Ag2V2TiS6 (C2/m)

The starting structure is a calculated one from the Alexandria database (agm004580308).

VASP relaxed the cell in r2SCAN, with PBE PAW potentials (S, Ti_sv, V_sv, Ag), a 500 eV cutoff, Gaussian smearing of 0.1 eV. That geometry also served for BLYP (VASP). A copy was also relaxed with PBEsol (GPAW) and the machine-learned potential PET-MAD-S 1.6.

Computing times, on virtual CPUs of a shared Intel Xeon server
Method | k-points | One run
r2SCAN (VASP) | 6×6×4 | not given
PBEsol (GPAW) | 6×6×4 | 2 min on 6 CPUs
BLYP (VASP) | 6×6×4 | not given
OFR2 (VASP) | 6×6×4 | not given
PET-MAD-S 1.6 | n/a | under 1 s on 1 CPU
PBEsol+DMFT (w2dynamics) | 8×8×4 | not given
One run is the wall time to compute the 11-atom cell from scratch, at fixed geometry with those k-points, plus any analysis of its bands, orbitals and charges, which differs between methods. DMFT's k-points and times are for primitive cells, which can have fewer atoms, and one run covers its bands and all the iterations of its loop.

The formation energy's elemental references include the S8 molecule. The density of states is a broadened average over interpolated bands, and can be 20% or more from the value at the Fermi level itself.

The crystal is monoclinic, C2/m (No. 12), with a = 5.787 Å, b = 10.123 Å, c = 7.731 Å, β = 108.0°. Its sites are S 4i (0.585, 0, 0.290), 8j (0.097, 0.1746, 0.320); Ti 2c (0, 0, 1/2); V 4h (0, 0.3672, 1/2); Ag 4g (0, 0.1774, 0).

Formation energy (eV/atom): r2SCAN gives −0.929, PBEsol gives −0.831, PET-MAD-S 1.6 gives −0.947
Volume per atom (Å³): r2SCAN gives 19.58, PBEsol gives 18.74, PET-MAD-S 1.6 gives 19.70
Bulk modulus (GPa): PET-MAD-S 1.6 gives 62
Density of states within 0.4 eV of E_F (states/eV per atom): r2SCAN gives 0.46, PBEsol gives 0.55, BLYP gives 0.55

It has no band gap in r2SCAN, and the states at the Fermi level are mainly V d. The hybrid HSE06 in the program VASP has no result, as it failed a test of convergence. Dynamical mean-field theory (PBEsol+DMFT in w2dynamics; U = 3.7 eV and J = 0.57 eV on Ti d; U = 4.9 eV and J = 0.64 eV on V d; a static U of 3 eV on S p) describes the paramagnet at 600 K. Such results depend on U and J, and some true Mott insulators stay metals. The paramagnet is a metal whose quasiparticles are damped, so its mass enhancement is rough. It has a mass enhancement of 2.3 and unscreened d moments of up to 1.0 μB.

At 0 K, PET-MAD-S 1.6 finds no imaginary vibration in a supercell of 44 atoms.